Zr3W3Sb2 (R32)

Zr3W3Sb2 was modelled from Ti3W3Sb2 (R32; itself made from Ta3Sb by substitution) by replacing Ti by Zr.

How was it computed?
PBEsol: plane-wave DFT (VASP), gave the structure
PET-MAD-S 1.6: machine-learned potential, relaxed for itself

Computing times, on virtual CPUs of a shared Intel Xeon (Granite Rapids) server
Method | k-points | One run
PBEsol (VASP) | 8×8×8 | 3.4 min on 1 CPU
PET-MAD-S 1.6 | n/a | under 1 s on 1 CPU
One run is the wall time to compute the 8-atom cell from scratch, at fixed geometry with those k-points, plus any analysis of its bands, orbitals and charges, which differs between methods.

The density of states is a broadened average over interpolated bands, and can be 20% or more from the value at the Fermi level itself.

Where are the atoms?
Trigonal, R32 (No. 155, hexagonal axes), with a = 7.463 Å, c = 9.218 Å
Zr 9e (0, 0.7456, 1/2)
Sb 6c (0, 0, 0.254)
W 9d (0, 0.2408, 0)

What does the calculation predict?
Method | Formation energy (eV/atom) | Volume per atom (Å³) | Bulk modulus (GPa) | Density of states at E_F (states/eV per atom)
PBEsol | −0.058 | 18.52 | n/a | 0.47
PET-MAD-S 1.6 | −0.034 | 18.91 | 151 | n/a

It has no band gap in PBEsol, and the states at the Fermi level are mainly W d and Zr d.

What is known of its stability?
At 0 K, PET-MAD-S 1.6 finds no imaginary vibration in a supercell of 64 atoms.